Relaxed structures: Ti2AlC

The amount of Sn in Ti2AlC was varied, by putting it in place of one Al atom in cells of 72, 32 and 16 atoms. In each cell the atoms and the lattice relaxed.

Ti2AlC (P63/mmc), relaxed in MS2 (VASP):
{"group": "P6_3/mmc", "cell": {"a": 3.057, "c": 13.638}, "sites": [["Al", "2c", "1/3", "2/3", 0.25], ["C", "2a", 0, 0, 0], ["Ti", "4f", "1/3", "2/3", 0.5848]]}

Ti2AlC (P63/mmc), relaxed in HSEsol (our DFT code):
{"group": "P6_3/mmc", "cell": {"a": 3.024, "c": 13.586}, "sites": [["Al", "2c", "1/3", "2/3", 0.25], ["C", "2a", 0, 0, 0], ["Ti", "4f", "1/3", "2/3", 0.5832]]}

Ti2AlC (P63/mmc), relaxed in AM05 (SIESTA):
{"group": "P6_3/mmc", "cell": {"a": 3.034, "c": 13.671}, "sites": [["Al", "2c", "1/3", "2/3", 0.25], ["C", "2a", 0, 0, 0], ["Ti", "4f", "1/3", "2/3", 0.5835]]}

Sn substituting for Al in Ti2AlC (P63/mmc), 5.56% Sn, relaxed in r2SCAN (our DFT code):
{"group": "P-6m2", "cell": {"a": 9.181, "c": 13.718}, "sites": [["Al", "1c", "1/3", "2/3", 0], ["Al", "1e", "2/3", "1/3", 0], ["Al", "3k", 0.1104, 0.5552, 0.5], ["Al", "3k", 0.1107, 0.2214, 0.5], ["Al", "3k", 0.4447, 0.2223, 0.5], ["Al", "6l", 0.0001, 0.3409, 0], ["C", "6n", 0.2222, 0.1111, 0.2495], ["C", "6n", 0.2224, 0.4449, 0.2509], ["C", "6n", 0.5556, 0.1111, 0.2503], ["Sn", "1a", 0, 0, 0], ["Ti", "2g", 0, 0, 0.333], ["Ti", "2h", "1/3", "2/3", 0.334], ["Ti", "2i", "2/3", "1/3", 0.3336], ["Ti", "6n", 0.1114, 0.5557, 0.1672], ["Ti", "6n", 0.1124, 0.2248, 0.1673], ["Ti", "6n", 0.4452, 0.2226, 0.1665], ["Ti", "12o", 0.3335, 0.0005, 0.3336]]}

Sn substituting for Al in Ti2AlC (P63/mmc), 5.56% Sn, relaxed in PBEsol (our DFT code):
{"group": "P-6m2", "cell": {"a": 9.127, "c": 13.637}, "sites": [["Al", "1c", "1/3", "2/3", 0], ["Al", "1e", "2/3", "1/3", 0], ["Al", "3k", 0.1106, 0.5553, 0.5], ["Al", "3k", 0.1108, 0.2216, 0.5], ["Al", "3k", 0.4446, 0.2223, 0.5], ["Al", "6l", 0.34, 0, 0], ["C", "6n", 0.2222, 0.1111, 0.2496], ["C", "6n", 0.2225, 0.4449, 0.2509], ["C", "6n", 0.5556, 0.1111, 0.2503], ["Sn", "1a", 0, 0, 0], ["Ti", "2g", 0, 0, 0.3329], ["Ti", "2h", "1/3", "2/3", 0.3339], ["Ti", "2i", "2/3", "1/3", 0.3334], ["Ti", "6n", 0.1114, 0.5557, 0.1673], ["Ti", "6n", 0.1122, 0.2245, 0.1674], ["Ti", "6n", 0.4451, 0.2225, 0.1667], ["Ti", "12o", 0.3335, 0.0004, 0.3335]]}

Sn substituting for Al in Ti2AlC (P63/mmc), 5.56% Sn, relaxed in HSE06 (our DFT code):
{"group": "P-6m2", "cell": {"a": 9.145, "c": 13.666}, "sites": [["Al", "1c", "1/3", "2/3", 0], ["Al", "1e", "2/3", "1/3", 0], ["Al", "3k", 0.1106, 0.5553, 0.5], ["Al", "3k", 0.1108, 0.2215, 0.5], ["Al", "3k", 0.4447, 0.2223, 0.5], ["Al", "6l", 0.3402, 0.0001, 0], ["C", "6n", 0.2222, 0.1111, 0.2496], ["C", "6n", 0.2225, 0.4449, 0.2509], ["C", "6n", 0.5556, 0.1111, 0.2503], ["Sn", "1a", 0, 0, 0], ["Ti", "2g", 0, 0, 0.3326], ["Ti", "2h", "1/3", "2/3", 0.3335], ["Ti", "2i", "2/3", "1/3", 0.3331], ["Ti", "6n", 0.1113, 0.5557, 0.1674], ["Ti", "6n", 0.1124, 0.2247, 0.1677], ["Ti", "6n", 0.4451, 0.2226, 0.1669], ["Ti", "12o", 0.3336, 0.0005, 0.3332]]}

Sn substituting for Al in Ti2AlC (P63/mmc), 5.56% Sn, relaxed in HSEsol (our DFT code):
{"group": "P-6m2", "cell": {"a": 9.088, "c": 13.586}, "sites": [["Al", "1c", "1/3", "2/3", 0], ["Al", "1e", "2/3", "1/3", 0], ["Al", "3k", 0.1106, 0.5553, 0.5], ["Al", "3k", 0.1108, 0.2216, 0.5], ["Al", "3k", 0.4446, 0.2223, 0.5], ["Al", "6l", 0.34, 0.0001, 0], ["C", "6n", 0.2222, 0.1111, 0.2495], ["C", "6n", 0.2225, 0.4449, 0.2508], ["C", "6n", 0.5556, 0.1111, 0.2502], ["Sn", "1a", 0, 0, 0], ["Ti", "2g", 0, 0, 0.3326], ["Ti", "2h", "1/3", "2/3", 0.3335], ["Ti", "2i", "2/3", "1/3", 0.3332], ["Ti", "6n", 0.1113, 0.5557, 0.1673], ["Ti", "6n", 0.1123, 0.2246, 0.1675], ["Ti", "6n", 0.4451, 0.2226, 0.1669], ["Ti", "12o", 0.3335, 0.0004, 0.3332]]}

Sn substituting for Al in Ti2AlC (P63/mmc), 12.5% Sn, relaxed in r2SCAN (our DFT code):
{"group": "P-6m2", "cell": {"a": 6.133, "c": 13.722}, "sites": [["Al", "1f", "2/3", "1/3", 0.5], ["Al", "3j", 0.0002, 0.5001, 0], ["Al", "3k", 0.1664, 0.3327, 0.5], ["C", "2h", "1/3", "2/3", 0.2517], ["C", "6n", 0.3333, 0.1667, 0.2503], ["Sn", "1a", 0, 0, 0], ["Ti", "2g", 0, 0, 0.3335], ["Ti", "2i", "2/3", "1/3", 0.1671], ["Ti", "6n", 0.1683, 0.3366, 0.1679], ["Ti", "6n", 0.5004, 0.0007, 0.3342]]}

Sn substituting for Al in Ti2AlC (P63/mmc), 12.5% Sn, relaxed in PBEsol (our DFT code):
{"group": "P-6m2", "cell": {"a": 6.096, "c": 13.643}, "sites": [["Al", "1f", "2/3", "1/3", 0.5], ["Al", "3j", 0.5002, 0.0004, 0], ["Al", "3k", 0.1664, 0.3328, 0.5], ["C", "2h", "1/3", "2/3", 0.2517], ["C", "6n", 0.3334, 0.1667, 0.2503], ["Sn", "1a", 0, 0, 0], ["Ti", "2g", 0, 0, 0.3333], ["Ti", "2i", "2/3", "1/3", 0.1673], ["Ti", "6n", 0.1681, 0.3363, 0.168], ["Ti", "6n", 0.5003, 0.0007, 0.3339]]}

Sn substituting for Al in Ti2AlC (P63/mmc), 12.5% Sn, relaxed in HSE06 (our DFT code):
{"group": "P-6m2", "cell": {"a": 6.108, "c": 13.672}, "sites": [["Al", "1f", "2/3", "1/3", 0.5], ["Al", "3j", 0.5002, 0.0005, 0], ["Al", "3k", 0.1664, 0.3328, 0.5], ["C", "2h", "1/3", "2/3", 0.2517], ["C", "6n", 0.3334, 0.1667, 0.2503], ["Sn", "1a", 0, 0, 0], ["Ti", "2g", 0, 0, 0.333], ["Ti", "2i", "2/3", "1/3", 0.1675], ["Ti", "6n", 0.1683, 0.3366, 0.1682], ["Ti", "6n", 0.5003, 0.0007, 0.3337]]}

Sn substituting for Al in Ti2AlC (P63/mmc), 12.5% Sn, relaxed in HSEsol (our DFT code):
{"group": "P-6m2", "cell": {"a": 6.069, "c": 13.591}, "sites": [["Al", "1f", "2/3", "1/3", 0.5], ["Al", "3j", 0.5003, 0.0006, 0], ["Al", "3k", 0.1664, 0.3329, 0.5], ["C", "2h", "1/3", "2/3", 0.2516], ["C", "6n", 0.3333, 0.1667, 0.2502], ["Sn", "1a", 0, 0, 0], ["Ti", "2g", 0, 0, 0.333], ["Ti", "2i", "2/3", "1/3", 0.1674], ["Ti", "6n", 0.1682, 0.3364, 0.168], ["Ti", "6n", 0.5003, 0.0007, 0.3336]]}

Sn substituting for Al in Ti2AlC (P63/mmc), 25% Sn, relaxed in r2SCAN (our DFT code):
16
Lattice="3.0841 0 0 -1.542 2.6709 0 0 0 27.4233" pbc="T T T"
Ti 1.542 0.89 1.074
Sn 0 1.781 3.428
Ti 1.542 0.89 5.781
C 0 0 6.91
Ti 0 1.781 8.051
Al 1.542 0.89 10.319
Ti 0 1.781 12.588
C 0 0 13.727
Ti 1.542 0.89 14.865
Al 0 1.781 17.14
Ti 1.542 0.89 19.414
C 0 0 20.552
Ti 0 1.781 21.691
Al 1.542 0.89 23.96
Ti 0 1.781 26.228
C 0 0 27.369

Sn substituting for Al in Ti2AlC (P63/mmc), 25% Sn, relaxed in PBEsol (our DFT code):
16
Lattice="3.0647 0 0 -1.5323 2.6541 0 0 0 27.2584" pbc="T T T"
Ti 1.532 0.885 1.072
Sn 0 1.769 3.407
Ti 1.532 0.885 5.743
C 0 0 6.867
Ti 0 1.769 7.997
Al 1.532 0.885 10.254
Ti 0 1.769 12.513
C 0 0 13.643
Ti 1.532 0.885 14.771
Al 0 1.769 17.036
Ti 1.532 0.885 19.302
C 0 0 20.43
Ti 0 1.769 21.56
Al 1.532 0.885 23.819
Ti 0 1.769 26.076
C 0 0 27.206

Sn substituting for Al in Ti2AlC (P63/mmc), 25% Sn, relaxed in MS2 (VASP):
16
Lattice="3.0847 0 0 -1.5424 2.6714 0 0 0 27.2571" pbc="T T T"
Ti 1.542 0.89 1.09
Sn 0 1.781 3.407
Ti 1.542 0.89 5.724
C 0 0 6.866
Ti 0 1.781 8.013
Al 1.542 0.89 10.261
Ti 0 1.781 12.508
C 0 0 13.656
Ti 1.542 0.89 14.804
Al 0 1.781 17.036
Ti 1.542 0.89 19.267
C 0 0 20.416
Ti 0 1.781 21.563
Al 1.542 0.89 23.81
Ti 0 1.781 26.059
C 0 0 27.206

Sn substituting for Al in Ti2AlC (P63/mmc), 25% Sn, relaxed in HSE06 (our DFT code):
16
Lattice="3.0711 0 0 -1.5356 2.6597 0 0 0 27.3137" pbc="T T T"
Ti 1.536 0.887 1.067
Sn 0 1.773 3.414
Ti 1.536 0.887 5.761
C 0 0 6.882
Ti 0 1.773 8.011
Al 1.536 0.887 10.275
Ti 0 1.773 12.538
C 0 0 13.668
Ti 1.536 0.887 14.794
Al 0 1.773 17.071
Ti 1.536 0.887 19.348
C 0 0 20.475
Ti 0 1.773 21.604
Al 1.536 0.887 23.867
Ti 0 1.773 26.131
C 0 0 27.26

Sn substituting for Al in Ti2AlC (P63/mmc), 25% Sn, relaxed in HSEsol (our DFT code):
16
Lattice="3.0512 0 0 -1.5256 2.6424 0 0 0 27.1426" pbc="T T T"
Ti 1.526 0.881 1.07
Sn 0 1.762 3.393
Ti 1.526 0.881 5.716
C 0 0 6.832
Ti 0 1.762 7.956
Al 1.526 0.881 10.207
Ti 0 1.762 12.456
C 0 0 13.58
Ti 1.526 0.881 14.701
Al 0 1.762 16.964
Ti 1.526 0.881 19.227
C 0 0 20.348
Ti 0 1.762 21.472
Al 1.526 0.881 23.721
Ti 0 1.762 25.973
C 0 0 27.096

Sn substituting for Al in Ti2AlC (P63/mmc), 25% Sn, relaxed in AM05 (SIESTA):
16
Lattice="3.0635 0 0 -1.5317 2.6531 0 0 0 27.336" pbc="T T T"
Ti 1.532 0.884 1.075
Sn 0 1.769 3.417
Ti 1.532 0.884 5.759
C 0 0 6.886
Ti 0 1.769 8.021
Al 1.532 0.884 10.284
Ti 0 1.769 12.548
C 0 0 13.682
Ti 1.532 0.884 14.815
Al 0 1.769 17.085
Ti 1.532 0.884 19.355
C 0 0 20.488
Ti 0 1.769 21.622
Al 1.532 0.884 23.886
Ti 0 1.769 26.149
C 0 0 27.284
